Crystal record: NiAg2In4 (R-3m)

This crystal was modelled from PdAu2In4 (R-3m) by replacing Pd by Ni, then replacing Au by Ag.

Structure relaxed by r2SCAN in our DFT code. Relaxed separately: PBEsol (our DFT code) and the machine-learned potential SevenNet-0.

Computing times, on virtual CPUs of a shared AMD EPYC server
Method | k-points | One run
r2SCAN (our DFT code) | 10×10×10 | 1.7 min on 1 CPU
PBEsol (our DFT code) | 10×10×10 | 70 s on 1 CPU
MS1 (VASP) | 10×10×10 | not given
r2SCAN+rVV10 (our DFT code) | 10×10×10 | 52 s on 1 CPU
HSE06 (our DFT code) | 8×8×8 | 36 s on 12 CPUs
SevenNet-0 | n/a | under 1 s on 1 CPU
PBEsol+DMFT (w2dynamics) | 10×10×10 | not given
One run is the wall time to compute the 7-atom cell from scratch, at fixed geometry with those k-points, plus any analysis of its bands, orbitals and charges, which differs between methods. DMFT's k-points and times are for primitive cells, which can have fewer atoms, and one run covers its bands and all the iterations of its loop.

The properties listed below are for a state with no moment on Ni. The density of states is a broadened average over interpolated bands, and can be 20% or more from the value at the Fermi level itself.

The crystal is trigonal (R-3m). Its primitive cell in extended XYZ format, in Å:
7
Lattice="2.1292 3.6879 0 -2.1292 3.6879 0 0 -2.4586 9.6805" pbc="T T T"
Ni 0 0 0
In 0 0 5.732
In 0 4.917 3.949
In 0 2.459 1.033
In 0 2.459 8.647
Ag 0 0 2.611
Ag 0 4.917 7.069

At 0 K, r2SCAN finds no imaginary vibration at the zone centre.

Property | Method and value
Formation energy (eV/atom) | r2SCAN gives −0.010, PBEsol gives 0.004, SevenNet-0 gives −0.020
Volume per atom (Å³) | r2SCAN gives 21.72, PBEsol gives 21.16, SevenNet-0 gives 22.25
Bulk modulus (GPa) | PBEsol gives 72, SevenNet-0 gives 59
Density of states at E_F (states/eV per atom) | r2SCAN gives 0.42, PBEsol gives 0.43
Highest phonon at Γ (cm⁻¹) | r2SCAN gives 213, PBEsol gives 221, SevenNet-0 gives 174

It has no band gap in r2SCAN. It has none in HSE06 either. Dynamical mean-field theory (PBEsol+DMFT in w2dynamics; U = 8.5 eV and J = 0.93 eV on Ni d) describes the paramagnet at 600 K. Such results depend on U and J. The paramagnet is a Fermi liquid. It has a mass enhancement of 1.1 and no large unscreened d moment.